Relaxed structures: Cu2MoO5

In Cu2MoO5, a fraction x of the Mo atoms was replaced by S. Every composition used one cell of 16 atoms with 2 of these sites, and the atoms and the lattice relaxed.

Cu2MoO5 (C2/m), spin-polarized, relaxed in PBEsol (VASP) (doubtful):
{"group": "C2/m", "cell": {"a": 9.499, "b": 6.481, "c": 8.039, "beta": 121.33}, "sites": [["Cu", "4e", 0.25, 0.25, 0], ["Cu", "4i", 0.0624, 0, 0.203], ["Mo", "4i", 0.0873, 0.5, 0.3047], ["O", "4i", 0.154, 0, 0.0346], ["O", "4i", 0.1774, 0.5, 0.1633], ["O", "4i", 0.2399, 0.5, 0.5546], ["O", "8j", 0.0396, 0.2723, 0.7558]]}

Cu4MoSO10 (Cm), relaxed in PBEsol (VASP):
{"group": "Cm", "cell": {"a": 9.372, "b": 6.393, "c": 7.93, "beta": 121.99}, "sites": [["Cu", "2a", 0.0789, 0, 0.2251], ["Cu", "2a", 0.4344, 0.5, 0.8028], ["Cu", "4b", 0.2417, 0.2605, 0.9996], ["Mo", "2a", 0.0839, 0.5, 0.3081], ["O", "2a", 0.155, 0, 0.0301], ["O", "2a", 0.1789, 0.5, 0.1698], ["O", "2a", 0.238, 0.5, 0.5617], ["O", "2a", 0.3057, 0, 0.4706], ["O", "2a", 0.3169, 0, 0.7884], ["O", "2a", 0.3458, 0.5, 0.9706], ["O", "4b", 0.025, 0.3081, 0.7485], ["O", "4b", 0.4585, 0.2348, 0.2428], ["S", "2a", 0.4121, 0, 0.691]]}

Cu2SO5 (C2/m), relaxed in r2SCAN (VASP):
{"group": "C2/m", "cell": {"a": 9.358, "b": 6.359, "c": 7.654, "beta": 122.82}, "sites": [["Cu", "4e", 0.25, 0.25, 0], ["Cu", "4i", 0.0797, 0, 0.2171], ["O", "4i", 0.1518, 0, 0.017], ["O", "4i", 0.1905, 0.5, 0.2157], ["O", "4i", 0.196, 0.5, 0.5375], ["O", "8j", 0.0203, 0.3085, 0.7545], ["S", "4i", 0.0917, 0.5, 0.3102]]}

Cu2SO5 (C2/m), relaxed in PBEsol (VASP):
{"group": "C2/m", "cell": {"a": 9.355, "b": 6.324, "c": 7.7, "beta": 123.01}, "sites": [["Cu", "4e", 0.25, 0.25, 0], ["Cu", "4i", 0.0808, 0, 0.2181], ["O", "4i", 0.1507, 0, 0.0176], ["O", "4i", 0.1917, 0.5, 0.2165], ["O", "4i", 0.1959, 0.5, 0.5383], ["O", "8j", 0.0214, 0.3059, 0.7544], ["S", "4i", 0.092, 0.5, 0.3102]]}
